Relaxed structures: NbW2S3Te3

Sheets with different numbers of layers were taken from layered NbW2S3Te3, stacked as in the bulk. Each sheet stands free in vacuum, and its atoms and in-plane lattice relaxed.

A sheet of NbW2S3Te3 (Cm), 1 layer, relaxed in r2SCAN+rVV10:
9
Lattice="8.992 -0.0001 0 -0.6494 3.3552 0 0 0 16.8859" pbc="T T F"
Te 0.807 1.897 6.494
S 4.095 0.792 6.833
S 6.443 2.988 6.95
W 2.232 0.432 8.298
Nb 7.725 1.495 8.36
W 4.559 2.623 8.388
S 3.998 0.774 9.863
Te 0.865 1.908 10.13
Te 6.435 2.986 10.341

A sheet of NbW2S3Te3 (Cm), 1 layer, relaxed in rVV10:
9
Lattice="9.1024 -0.0021 0 -0.6581 3.4004 0 0 0 16.8859" pbc="T T F"
Te 0.81 1.921 6.457
S 4.146 0.802 6.807
S 6.527 3.027 6.93
W 2.259 0.437 8.293
Nb 7.82 1.514 8.361
W 4.615 2.657 8.387
S 4.047 0.783 9.883
Te 0.874 1.933 10.161
Te 6.515 3.025 10.377

A sheet of NbW2S3Te3 (Cm), 2 layers, relaxed in r2SCAN+rVV10:
18
Lattice="8.9972 0.0012 0 -0.6493 3.3547 0 0 0 23.6981" pbc="T T F"
Te 0.797 1.895 6.486
S 4.102 0.794 6.821
S 6.45 2.989 6.95
W 2.239 0.433 8.281
Nb 7.726 1.495 8.374
W 4.559 2.623 8.382
S 3.997 0.774 9.859
Te 0.881 1.911 10.109
Te 6.415 2.982 10.346
Te 0.295 0.057 13.344
S 2.944 2.31 13.634
S 5.952 1.152 13.759
W 1.089 1.951 15.117
W 4.064 0.787 15.19
Nb 6.577 3.013 15.189
S 2.859 2.294 16.672
Te 0.37 0.072 16.953
Te 5.931 1.148 17.159

A sheet of NbW2S3Te3 (Cm), 2 layers, relaxed in rVV10:
18
Lattice="9.1126 -0.0008 0 -0.6584 3.4016 0 0 0 23.6981" pbc="T T F"
Te 0.812 1.922 6.442
S 4.171 0.807 6.786
S 6.55 3.032 6.925
W 2.283 0.442 8.266
Nb 7.836 1.517 8.37
W 4.629 2.66 8.372
S 4.062 0.786 9.872
Te 0.908 1.94 10.129
Te 6.505 3.024 10.376
Te 0.281 0.054 13.324
S 2.969 2.339 13.612
S 6.02 1.165 13.744
W 1.093 1.976 15.124
W 4.103 0.794 15.192
Nb 6.646 3.051 15.198
S 2.886 2.323 16.698
Te 0.36 0.07 16.993
Te 5.993 1.16 17.201

A sheet of NbW2S3Te3 (Cm), 3 layers, relaxed in r2SCAN+rVV10:
27
Lattice="9.0003 0.0018 0 -0.6493 3.3548 0 0 0 30.5103" pbc="T T F"
Te 0.812 1.897 6.491
S 4.118 0.797 6.824
S 6.466 2.992 6.953
W 2.254 0.436 8.285
Nb 7.742 1.498 8.378
W 4.575 2.626 8.385
S 4.013 0.777 9.862
Te 0.895 1.913 10.112
Te 6.43 2.985 10.35
Te 0.292 0.057 13.338
S 2.957 2.312 13.621
S 5.964 1.154 13.761
W 1.102 1.953 15.101
W 4.068 0.787 15.182
Nb 6.583 3.014 15.201
S 2.864 2.295 16.667
Te 0.392 0.076 16.933
Te 5.914 1.145 17.162
Te 8.122 1.572 20.154
S 2.422 0.469 20.443
S 4.781 2.666 20.567
W 0.567 0.11 21.926
Nb 6.056 1.172 21.997
W 2.893 2.3 21.999
S 2.337 0.452 23.481
Te 8.197 1.587 23.761
Te 4.76 2.661 23.967

A sheet of NbW2S3Te3 (Cm), 3 layers, relaxed in rVV10:
27
Lattice="9.1176 -0.0005 0 -0.6586 3.4029 0 0 0 30.5103" pbc="T T F"
Te 0.816 1.923 6.44
S 4.177 0.809 6.784
S 6.557 3.034 6.923
W 2.288 0.443 8.264
Nb 7.843 1.518 8.368
W 4.635 2.662 8.37
S 4.067 0.787 9.869
Te 0.912 1.942 10.125
Te 6.511 3.025 10.374
Te 0.291 0.056 13.309
S 2.998 2.345 13.59
S 6.048 1.171 13.742
W 1.122 1.982 15.096
W 4.121 0.798 15.175
Nb 6.666 3.055 15.206
S 2.905 2.327 16.685
Te 0.401 0.078 16.961
Te 5.986 1.159 17.198
Te 8.219 1.591 20.14
S 2.45 0.474 20.428
S 4.844 2.703 20.56
W 0.574 0.111 21.938
Nb 6.129 1.186 22.014
W 2.927 2.332 22.007
S 2.367 0.458 23.513
Te 8.299 1.606 23.807
Te 4.817 2.697 24.016
